Relaxed structures: CrSeTe

One point defect at a time was put into CrSeTe: Te vacancy; Se-on-Te antisite. The perfect cell has 27 atoms. Its lattice was held, and the atoms relaxed.

CrSeTe (P3m1), spin-polarized, relaxed in rev-vdW-DF2 (VASP):
{"group": "P3m1", "cell": {"a": 3.604, "c": 6.032}, "sites": [["Cr", "1a", 0, 0, 0.5241], ["Se", "1b", "1/3", "2/3", 0.7413], ["Te", "1c", "2/3", "1/3", 0.2346]]}

A neutral Te vacancy in CrSeTe (P3m1), 27-atom cell, spin-polarized, relaxed in rev-vdW-DF2 (VASP):
{"group": "R3m", "cell": {"a": 10.813, "c": 18.095}, "sites": [["Cr", "9b", 0.2135, 0.4271, 0.9324], ["Cr", "9b", 0.2192, 0.4383, 0.6041], ["Cr", "9b", 0.2208, 0.4415, 0.2708], ["Se", "9b", 0.1072, 0.2144, 0.8618], ["Se", "9b", 0.1084, 0.2168, 0.201], ["Se", "9b", 0.1092, 0.2183, 0.5304], ["Te", "3a", 0, 0, 0.0313], ["Te", "3a", 0, 0, 0.6986], ["Te", "18c", 0.0053, 0.336, 0.0337]]}

A neutral Se-on-Te antisite in CrSeTe (P3m1), 27-atom cell, spin-polarized, relaxed in rev-vdW-DF2 (VASP):
{"group": "R3m", "cell": {"a": 10.813, "c": 18.095}, "sites": [["Cr", "9b", 0.2126, 0.1063, 0.2716], ["Cr", "9b", 0.2213, 0.4426, 0.6037], ["Cr", "9b", 0.2213, 0.4426, 0.2697], ["Se", "3a", 0, 0, 0.3554], ["Se", "9b", 0.1077, 0.5538, 0.5333], ["Se", "9b", 0.11, 0.555, 0.8622], ["Se", "9b", 0.1108, 0.2216, 0.5307], ["Te", "3a", 0, 0, 0.0332], ["Te", "3a", 0, 0, 0.6994], ["Te", "18c", 0.0016, 0.3347, 0.0331]]}
